Computed properties of W3MoSe6Te2 (Pmm2)

The starting structure is that of WSe2 (P6_3/mmc), with 1/4 of the W replaced by Mo and 1/4 of the Se replaced by Te in one ordered arrangement.

PBE+D3(BJ): plane-wave DFT (VASP), gave the structure
HSE06@PBE: hybrid DFT (GPAW), at the PBE+D3(BJ) geometry
PET-OMat-S+D3(BJ): machine-learned potential, relaxed for itself

Computing times, on virtual CPUs of a shared server
Method | k-points | One run
PBE+D3(BJ) (VASP) | 7×2×4 | not given
r2SCAN (GPAW) | 7×2×4 | 7.7 min on 8 CPUs
HSE06@PBE (GPAW) | 4×1×3 | 2.6 min on 2 CPUs
PET-OMat-S+D3(BJ) | n/a | under 1 s on 1 CPU
One run is the wall time to compute the 12-atom cell from scratch, at fixed geometry with those k-points, plus any analysis of its bands, orbitals and charges, which differs between methods.

The HSE06@PBE k-mesh misses a band edge, which was reached by a step of 0.23 eV along the PBE+D3(BJ) bands. Spin-orbit coupling is left out of the properties listed below, though the crystal holds Te and W. In PBE+D3(BJ), the conduction edge lies off the points of symmetry and was only roughly located, which at times puts the electron mass 10% or more off. A review of the runs doubts the harmonic-mean electron mass from PBE+D3(BJ) (VASP) and r2SCAN (GPAW), as the k-points may have missed a band edge, or a crossing of bands.

Orthorhombic, Pmm2 (No. 25), with a = 3.336 Å, b = 13.088 Å, c = 5.769 Å
Se 2g (0, 0.1295, 0.168), 2h (1/2, 0.3727, 0.332), 2g (0, 0.3734, 0.834)
Mo 1b (0, 1/2, 0.168)
Te 2h (1/2, 0.1426, 0.666)
W 1c (1/2, 0, 0.324), 1a (0, 0, 0.843), 1d (1/2, 1/2, 0.665)

Mo has 6 Se at 2.54 Å.

Property | PBE+D3(BJ) | HSE06@PBE | PET-OMat-S+D3(BJ)
Band gap (eV) | 0.74 | 1.16 | n/a
Formation energy (eV/atom) | −0.450 | n/a | −0.455
Volume per atom (Å³) | 20.99 | n/a | 21.15
Bulk modulus (GPa) | 54 | n/a | 53
Harmonic-mean electron mass (m_e) | 0.633 | n/a | n/a
Shear modulus (GPa) | 42 | n/a | 34

In PBE+D3(BJ) the gap is indirect; the valence edge is mainly W d and Mo d; the conduction edge is mainly Mo d and W d.

At 0 K, PBE+D3(BJ) finds no imaginary vibration at the zone centre.